ZrGa8 (I4/mmm)

This crystal was built from TiGa8 (I4/mmm; itself made from TiPt8 by substitution) by replacing Ti by Zr.

Method
GPAW relaxed the cell in PBE, with GPAW's PBE PAW data sets, plane waves to 550 eV, Gaussian smearing of 0.1 eV. A copy was also relaxed with the machine-learned potential PET-OMAD-S.

Computing times, on virtual CPUs of a shared server
Method | k-points | One run
PBE (GPAW) | 8×8×8 | 2.7 min on 2 CPUs
r2SCAN (GPAW) | 8×8×8 | 4.2 min on 4 CPUs
PET-OMAD-S | n/a | under 1 s on 1 CPU
One run is the wall time to compute the 9-atom cell from scratch, at fixed geometry with those k-points, plus any analysis of its bands, orbitals and charges, which differs between methods.

A machine-learned potential finds that this structure, once disturbed, distorts and gains at least 54 meV per atom. The density of states is a broadened average over interpolated bands, and can be 20% or more from the value at the Fermi level itself.

Structure
data_ZrGa8
_symmetry_space_group_name_H-M 'I4/mmm'
_symmetry_Int_Tables_number 139
_cell_length_a 9.132
_cell_length_b 9.132
_cell_length_c 3.951
_cell_angle_alpha 90
_cell_angle_beta 90
_cell_angle_gamma 90
loop_
_atom_site_label
_atom_site_fract_x
_atom_site_fract_y
_atom_site_fract_z
Zr1 0 0 0
Ga1 0.3315 0.3315 0
Ga2 0 0.3326 0

Properties
Method | Formation energy (eV/atom) | Volume per atom (Å³) | Density of states at E_F (states/eV per atom)
PBE | −0.092 | 18.31 | 0.57
PET-OMAD-S | −0.128 | 17.23 | n/a

It has no band gap in PBE, and the states at the Fermi level are mainly Zr d, Ga p and Ga s.

Stability
At 0 K, PET-OMAD-S finds it unstable against strain.